Crystal record: Ta2VCN2 (Cm)

Ta2VCN2 was built from Ta2NbCN2 (Cm; itself made from TaN by substitution) by replacing Nb by V.

Method
Structure relaxed by r2SCAN in our DFT code. Relaxed separately: PBEsol (our DFT code).

Computing times, on virtual CPUs of a shared AMD EPYC server
Method | k-points | One run
r2SCAN (our DFT code) | 14×14×7 | 3.1 min on 1 CPU
PBEsol (our DFT code) | 14×14×7 | 1.7 min on 1 CPU
revTPSS (VASP) | 14×14×7 | not given
HSE06 (our DFT code) | 11×11×6 | 97 s on 4 CPUs
PBEsol+DMFT (w2dynamics) | 12×12×6 | not given
One run is the wall time to compute the 6-atom cell from scratch, at fixed geometry with those k-points, plus any analysis of its bands, orbitals and charges, which differs between methods. DMFT's k-points and times are for primitive cells, which can have fewer atoms, and one run covers its bands and all the iterations of its loop.

In a related crystal, the Drude plasma energy (mean over directions) still moved with a finer grid through the Fermi surface. The formation energy's elemental references include diamond-cubic C. The plasma energy is the unscreened one, from the bands' slopes on the Fermi surface, which was sampled on a fine grid of its own, and not on the k-mesh. It is not the plasmon's energy, which is shifted by transitions between bands. Among metals that have been measured, Drude fits to optical data mostly come within 10% of such values for simple and noble metals. They are up to about 40% lower for transition metals and their compounds, and lower still for strongly correlated ones. The mean over directions is a root mean square. Spin-orbit coupling can matter with Ta: in tests on metals with 5d elements, it lowered the plasma energy by 5% typically and 17% at most. The resistivity is only the part that phonons cause in a perfect, ordered crystal, by the Boltzmann equation with harmonic phonons and no thermal expansion. In tests, half of 74 compounds measured 1.1 to 2 times r2SCAN's value, or 1.2 to 2.1 times PBEsol's, in part from their defects. A quarter measured more, carbides often several times as much, and a few about a third less than was computed. Spin-orbit coupling is left out, and can matter with Ta: in tests with Ta, W, Re, Ir and Pt, leaving it out put the resistivity 4 to 36% low. The mean over directions is the inverse of the mean conductivity, and is near a polycrystal's value.

Structure
The crystal is monoclinic (Cm). Its primitive cell in extended XYZ format, in Å:
6
Lattice="3.7791 -1.4622 -0.0405 3.7791 1.4622 -0.0405 -1.2352 0 5.6038" pbc="T T T"
C 6.457 0 1.23
N 0.978 0 3.1
N 3.1 0 4.891
V 3.162 0 2.734
Ta 5.273 0 4.559
Ta 1.053 0 0.974

Properties
Property | r2SCAN | PBEsol
Formation energy (eV/atom) | −0.978 | −0.970
Volume per atom (Å³) | 10.30 | 10.14
Resistivity from phonons at 300 K (mean over directions), in μΩ cm | 37.7 | 29.2
Drude plasma energy (mean over directions), in eV | 3.57 | 3.49

It has no band gap in r2SCAN, and the states at the Fermi level are mainly Ta d and V d. It has none in HSE06 either. Dynamical mean-field theory (PBEsol+DMFT in w2dynamics; U = 5.8 eV and J = 0.64 eV on V d; a static U of 6 eV on N p) describes the paramagnet at 600 K. Such results depend on U and J, and some true Mott insulators stay metals. The paramagnet is a Fermi liquid. It has a mass enhancement of 1.1 and no large unscreened d moment.

Stability
At 0 K, r2SCAN finds no imaginary vibration in a supercell of 300 atoms.